Relaxed structures: NiSi

In NiSi, every Si atom was replaced by Al, Ge or Sn. Each began in the structure of NiSi, and the atoms and the lattice relaxed within its symmetry.

NiSi (P4/mmm), relaxed in PBEsol (VASP):
{"group": "P4/mmm", "cell": {"a": 2.618, "c": 3.209}, "sites": [["Ni", "1b", 0, 0, 0.5], ["Si", "1c", 0.5, 0.5, 0]]}

NiGe (Pm-3m), unstable to distortion according to a learned potential, relaxed in PBEsol (VASP):
{"group": "Pm-3m", "cell": {"a": 2.93}, "sites": [["Ge", "1b", 0.5, 0.5, 0.5], ["Ni", "1a", 0, 0, 0]]}

NiSn (Pm-3m), unstable to distortion according to a learned potential, relaxed in PBEsol (VASP):
{"group": "Pm-3m", "cell": {"a": 3.155}, "sites": [["Ni", "1a", 0, 0, 0], ["Sn", "1b", 0.5, 0.5, 0.5]]}

NiGe (P4/mmm), held on the lattice of NiSi, spin-polarized, relaxed in PBEsol (VASP):
{"group": "P4/mmm", "cell": {"a": 2.605, "c": 3.24}, "sites": [["Ge", "1c", 0.5, 0.5, 0], ["Ni", "1b", 0, 0, 0.5]]}
